Relaxed structures: LaTaN2O

In LaTaN2O, one N atom in 16 (6-fold site) was replaced by Si, P or As. All runs used one cell of 40 atoms, in which the atoms and the lattice relaxed.

LaTaN2O (Fmm2), relaxed in r2SCAN:
{"group": "Fmm2", "cell": {"a": 7.899, "b": 8.223, "c": 8.145}, "sites": [["La", "8c", 0, 0.2471, 0.0002], ["N", "8b", 0.25, 0.25, 0.2683], ["N", "8d", 0.1905, 0, 0.0155], ["O", "4a", 0, 0, 0.3221], ["O", "4a", 0, 0, 0.7025], ["Ta", "8d", 0.2475, 0, 0.2467]]}

Si substituting for N (6-fold site) in LaTaN2O (Fmm2), 1 in 16, relaxed in r2SCAN:
{"group": "C2", "cell": {"a": 17.962, "b": 8.204, "c": 8.373, "beta": 117.46}, "sites": [["La", "4c", 0.1253, 0.6127, 0.637], ["La", "4c", 0.1289, 0.1437, 0.6303], ["La", "4c", 0.1317, 0.138, 0.1384], ["La", "4c", 0.1337, 0.6165, 0.1413], ["N", "2a", 0, 0.3291, 0], ["N", "2b", 0, 0.3874, 0.5], ["N", "2b", 0, 0.7883, 0.5], ["N", "4c", 0.025, 0.1072, 0.3139], ["N", "4c", 0.0288, 0.6069, 0.8055], ["N", "4c", 0.2238, 0.1114, 0.4774], ["N", "4c", 0.2261, 0.6125, 0.9766], ["N", "4c", 0.2385, 0.3631, 0.2396], ["N", "4c", 0.2417, 0.8627, 0.2411], ["O", "4c", 0.1254, 0.4114, 0.3818], ["O", "4c", 0.1256, 0.9146, 0.834], ["O", "4c", 0.1259, 0.3139, 0.8698], ["O", "4c", 0.1273, 0.8038, 0.405], ["Si", "2a", 0, 0.8734, 0], ["Ta", "4c", 0.0016, 0.3812, 0.755], ["Ta", "4c", 0.0024, 0.8789, 0.286], ["Ta", "4c", 0.2457, 0.879, 0.4972], ["Ta", "4c", 0.2472, 0.8814, 0.9913]]}

Si substituting for N (6-fold site) in LaTaN2O (Fmm2), 1 in 16, relaxed in PBEsol:
{"group": "C2", "cell": {"a": 17.876, "b": 8.074, "c": 8.336, "beta": 117.37}, "sites": [["La", "4c", 0.1263, 0.3608, 0.1403], ["La", "4c", 0.1283, 0.8932, 0.1289], ["La", "4c", 0.1316, 0.8835, 0.638], ["La", "4c", 0.1364, 0.3637, 0.6459], ["N", "2a", 0, 0.1376, 0], ["N", "2a", 0, 0.5352, 0], ["N", "2b", 0, 0.0785, 0.5], ["N", "4c", 0.0268, 0.8606, 0.8096], ["N", "4c", 0.0286, 0.3636, 0.3115], ["N", "4c", 0.2223, 0.8647, 0.9782], ["N", "4c", 0.2248, 0.3661, 0.4777], ["N", "4c", 0.2381, 0.1112, 0.7389], ["N", "4c", 0.2413, 0.6168, 0.7412], ["O", "4c", 0.1253, 0.6703, 0.3352], ["O", "4c", 0.1253, 0.1671, 0.8831], ["O", "4c", 0.1256, 0.0657, 0.3684], ["O", "4c", 0.1274, 0.5524, 0.9063], ["Si", "2b", 0, 0.6124, 0.5], ["Ta", "4c", 0.0012, 0.1298, 0.256], ["Ta", "4c", 0.0032, 0.6258, 0.7864], ["Ta", "4c", 0.2462, 0.6267, 0.4904], ["Ta", "4c", 0.2464, 0.6239, 0.9978]]}

P substituting for N (6-fold site) in LaTaN2O (Fmm2), 1 in 16, relaxed in r2SCAN:
{"group": "C2", "cell": {"a": 17.874, "b": 8.228, "c": 8.382, "beta": 117.66}, "sites": [["La", "4c", 0.1263, 0.6153, 0.6345], ["La", "4c", 0.1286, 0.1387, 0.137], ["La", "4c", 0.1288, 0.6185, 0.131], ["La", "4c", 0.1307, 0.1397, 0.633], ["N", "2a", 0, 0.3346, 0], ["N", "2b", 0, 0.3831, 0.5], ["N", "2b", 0, 0.8042, 0.5], ["N", "4c", 0.0274, 0.1068, 0.3168], ["N", "4c", 0.032, 0.6031, 0.7974], ["N", "4c", 0.2229, 0.11, 0.4731], ["N", "4c", 0.2239, 0.6104, 0.973], ["N", "4c", 0.2434, 0.3634, 0.2449], ["N", "4c", 0.2445, 0.8593, 0.243], ["O", "4c", 0.1248, 0.9183, 0.8453], ["O", "4c", 0.1255, 0.4128, 0.3792], ["O", "4c", 0.1257, 0.8007, 0.3933], ["O", "4c", 0.1263, 0.307, 0.874], ["P", "2a", 0, 0.8785, 0], ["Ta", "4c", 0.002, 0.3808, 0.751], ["Ta", "4c", 0.0022, 0.8816, 0.2821], ["Ta", "4c", 0.246, 0.8797, 0.499], ["Ta", "4c", 0.2482, 0.8815, 0.9959]]}

P substituting for N (6-fold site) in LaTaN2O (Fmm2), 1 in 16, relaxed in PBEsol:
{"group": "C2", "cell": {"a": 17.788, "b": 8.094, "c": 8.365, "beta": 117.69}, "sites": [["La", "4c", 0.1266, 0.3631, 0.1356], ["La", "4c", 0.1287, 0.8865, 0.6376], ["La", "4c", 0.1288, 0.3666, 0.6306], ["La", "4c", 0.1308, 0.8873, 0.1326], ["N", "2a", 0, 0.1321, 0], ["N", "2a", 0, 0.5546, 0], ["N", "2b", 0, 0.0865, 0.5], ["N", "4c", 0.0295, 0.8598, 0.8148], ["N", "4c", 0.0334, 0.3571, 0.2982], ["N", "4c", 0.221, 0.8628, 0.9723], ["N", "4c", 0.2219, 0.3633, 0.4724], ["N", "4c", 0.2441, 0.1127, 0.7453], ["N", "4c", 0.2447, 0.6117, 0.7438], ["O", "4c", 0.1248, 0.6743, 0.3475], ["O", "4c", 0.1255, 0.1686, 0.8783], ["O", "4c", 0.1257, 0.5471, 0.8927], ["O", "4c", 0.1262, 0.0555, 0.3742], ["P", "2b", 0, 0.6278, 0.5], ["Ta", "4c", 0.0017, 0.1286, 0.2511], ["Ta", "4c", 0.0022, 0.6282, 0.781], ["Ta", "4c", 0.2463, 0.6261, 0.9987], ["Ta", "4c", 0.2478, 0.628, 0.4952]]}

As substituting for N (6-fold site) in LaTaN2O (Fmm2), 1 in 16, relaxed in r2SCAN:
{"group": "C2", "cell": {"a": 17.891, "b": 8.268, "c": 8.4, "beta": 117.68}, "sites": [["As", "2a", 0, 0.8816, 0], ["La", "4c", 0.1266, 0.6142, 0.6357], ["La", "4c", 0.1298, 0.1438, 0.1396], ["La", "4c", 0.1298, 0.6174, 0.1327], ["La", "4c", 0.1311, 0.1423, 0.6346], ["N", "2a", 0, 0.3323, 0], ["N", "2b", 0, 0.3866, 0.5], ["N", "2b", 0, 0.7944, 0.5], ["N", "4c", 0.0258, 0.1057, 0.3228], ["N", "4c", 0.0323, 0.6013, 0.7998], ["N", "4c", 0.2238, 0.1101, 0.4743], ["N", "4c", 0.2253, 0.6101, 0.9743], ["N", "4c", 0.242, 0.3648, 0.2439], ["N", "4c", 0.2433, 0.86, 0.2414], ["O", "4c", 0.1248, 0.9144, 0.8383], ["O", "4c", 0.1256, 0.4098, 0.3801], ["O", "4c", 0.1258, 0.8016, 0.3968], ["O", "4c", 0.1267, 0.3083, 0.8737], ["Ta", "4c", 0.0022, 0.3816, 0.7508], ["Ta", "4c", 0.0022, 0.882, 0.2876], ["Ta", "4c", 0.2454, 0.8808, 0.4981], ["Ta", "4c", 0.2477, 0.8824, 0.9948]]}

As substituting for N (6-fold site) in LaTaN2O (Fmm2), 1 in 16, relaxed in PBEsol:
{"group": "C2", "cell": {"a": 17.808, "b": 8.128, "c": 8.381, "beta": 117.68}, "sites": [["As", "2b", 0, 0.6313, 0.5], ["La", "4c", 0.127, 0.3619, 0.1373], ["La", "4c", 0.13, 0.3656, 0.6325], ["La", "4c", 0.1301, 0.8919, 0.6408], ["La", "4c", 0.1312, 0.8903, 0.1342], ["N", "2a", 0, 0.1358, 0], ["N", "2a", 0, 0.5428, 0], ["N", "2b", 0, 0.0837, 0.5], ["N", "4c", 0.0276, 0.8587, 0.8209], ["N", "4c", 0.0337, 0.3555, 0.3008], ["N", "4c", 0.222, 0.8633, 0.9738], ["N", "4c", 0.2234, 0.3632, 0.4742], ["N", "4c", 0.2426, 0.1142, 0.7444], ["N", "4c", 0.2432, 0.6127, 0.7419], ["O", "4c", 0.1247, 0.6696, 0.3395], ["O", "4c", 0.1256, 0.1654, 0.8793], ["O", "4c", 0.1257, 0.5479, 0.8964], ["O", "4c", 0.1266, 0.0571, 0.374], ["Ta", "4c", 0.0018, 0.1296, 0.2509], ["Ta", "4c", 0.0023, 0.6283, 0.7869], ["Ta", "4c", 0.2456, 0.6272, 0.9977], ["Ta", "4c", 0.2472, 0.6288, 0.4939]]}
